Relaxed structures: WMo2SnTe8

A uniaxial stress strained a sheet of WMo2SnTe8 in its plane, at right angles to a shortest lattice vector. Positive strain is tensile. The atoms and the rest of the lattice relaxed, so that the only stress is the imposed one.

A sheet of WMo2SnTe8, relaxed in PBE+D3(BJ) (GPAW):
12
Lattice="6.2657 0 0 0 3.4964 0 0 0 24.2321" pbc="T T F"
Te 4.334 1.748 6.474
Te 1.771 0 6.995
W 4.087 0 8.625
Sn 0.087 1.748 8.913
Te 2.676 1.748 10.248
Te 5.333 0 11.203
Te 1.98 0 13.623
Te 5.073 1.748 14.278
Mo 2.617 1.748 15.579
Mo 0.362 0 15.801
Te 4.168 0 17.157
Te 1.006 1.748 17.751

A sheet of WMo2SnTe8, +0.75% uniaxial strain in its plane, at right angles to a shortest lattice vector, relaxed in PBE+D3(BJ) (GPAW):
12
Lattice="6.3126 0 0 0 3.4914 0 0 0 24.2321" pbc="T T F"
Te 4.361 1.746 6.49
Te 1.792 0 7.018
W 4.11 0 8.639
Sn 0.08 1.746 8.933
Te 2.698 1.746 10.252
Te 5.374 0 11.21
Te 1.995 0 13.613
Te 5.107 1.746 14.272
Mo 2.639 1.746 15.567
Mo 0.366 0 15.784
Te 4.206 0 17.138
Te 1.018 1.746 17.732

A sheet of WMo2SnTe8, +1.5% uniaxial strain in its plane, at right angles to a shortest lattice vector, relaxed in PBE+D3(BJ) (GPAW):
12
Lattice="6.3596 0 0 0 3.4844 0 0 0 24.2321" pbc="T T F"
Te 4.396 1.742 6.503
Te 1.821 0 7.033
W 4.139 0 8.65
Sn 0.08 1.742 8.943
Te 2.722 1.742 10.254
Te 5.416 0 11.213
Te 2.005 0 13.607
Te 5.136 1.742 14.269
Mo 2.656 1.742 15.56
Mo 0.364 0 15.772
Te 4.238 0 17.125
Te 1.024 1.742 17.718

A sheet of WMo2SnTe8, +2.25% uniaxial strain in its plane, at right angles to a shortest lattice vector, relaxed in PBE+D3(BJ) (GPAW):
12
Lattice="6.4066 0 0 0 3.4763 0 0 0 24.2321" pbc="T T F"
Te 4.406 1.738 6.518
Te 1.824 0 7.049
W 4.142 0 8.665
Sn 0.054 1.738 8.954
Te 2.717 1.738 10.257
Te 5.438 0 11.221
Te 2.037 0 13.598
Te 5.19 1.738 14.265
Mo 2.7 1.738 15.551
Mo 0.386 0 15.756
Te 4.296 0 17.11
Te 1.059 1.738 17.702

A sheet of WMo2SnTe8, +2.25% uniaxial strain in its plane, at right angles to a shortest lattice vector, other dimensions held, relaxed in PBE+D3(BJ) (GPAW):
12
Lattice="6.4066 0 0 0 3.4975 0 0 0 24.2321" pbc="T T F"
Te 4.398 1.749 6.54
Te 1.818 0 7.071
W 4.14 0 8.68
Sn 0.052 1.749 8.969
Te 2.722 1.749 10.268
Te 5.444 0 11.229
Te 2.042 0 13.586
Te 5.195 1.749 14.258
Mo 2.699 1.749 15.533
Mo 0.389 0 15.742
Te 4.292 0 17.087
Te 1.057 1.749 17.683
